Relaxed structures: CaB3C3

In CaB3C3, one Ca atom in 4 was replaced by Y, Zr or Ce. All runs used one cell of 28 atoms, in which the atoms and the lattice relaxed.

Y substituting for Ca in CaB3C3 (R3m), 1 in 4, relaxed in PBEsol:
{"group": "R3m", "cell": {"a": 6.944, "c": 20.172}, "sites": [["B", "9b", 0.2139, 0.4277, 0.3047], ["B", "9b", 0.214, 0.428, 0.8041], ["B", "9b", 0.2159, 0.4318, 0.5554], ["B", "9b", 0.2163, 0.4326, 0.055], ["C", "9b", 0.0731, 0.5365, 0.2772], ["C", "9b", 0.0753, 0.5377, 0.7754], ["C", "9b", 0.0783, 0.5392, 0.5248], ["C", "9b", 0.0788, 0.5394, 0.0251], ["Ca", "3a", 0, 0, 0.2564], ["Ca", "3a", 0, 0, 0.5095], ["Ca", "3a", 0, 0, 0.7564], ["Y", "3a", 0, 0, 0.0125]]}

Zr substituting for Ca in CaB3C3 (R3m), 1 in 4, relaxed in PBEsol:
{"group": "R3m", "cell": {"a": 7.356, "c": 17.143}, "sites": [["B", "9b", 0.0906, 0.5453, 0.5315], ["B", "9b", 0.0908, 0.5454, 0.029], ["B", "9b", 0.0937, 0.5469, 0.7776], ["B", "9b", 0.0955, 0.5478, 0.2819], ["C", "9b", 0.2096, 0.4191, 0.0512], ["C", "9b", 0.2113, 0.4227, 0.8047], ["C", "9b", 0.2115, 0.423, 0.5583], ["C", "9b", 0.2124, 0.4249, 0.3056], ["Ca", "3a", 0, 0, 0.248], ["Ca", "3a", 0, 0, 0.4955], ["Ca", "3a", 0, 0, 0.7486], ["Zr", "3a", 0, 0, 0.9886]]}

Ce substituting for Ca in CaB3C3 (R3m), 1 in 4, relaxed in PBEsol:
{"group": "R3m", "cell": {"a": 7.241, "c": 18.234}, "sites": [["B", "9b", 0.2118, 0.4236, 0.5531], ["B", "9b", 0.2124, 0.4247, 0.3038], ["B", "9b", 0.2126, 0.4252, 0.8038], ["B", "9b", 0.2162, 0.4323, 0.0552], ["C", "9b", 0.0835, 0.5418, 0.7776], ["C", "9b", 0.0839, 0.5419, 0.2788], ["C", "9b", 0.0872, 0.5436, 0.5275], ["C", "9b", 0.0873, 0.5437, 0.0271], ["Ca", "3a", 0, 0, 0.2538], ["Ca", "3a", 0, 0, 0.5072], ["Ca", "3a", 0, 0, 0.7529], ["Ce", "3a", 0, 0, 0.0056]]}
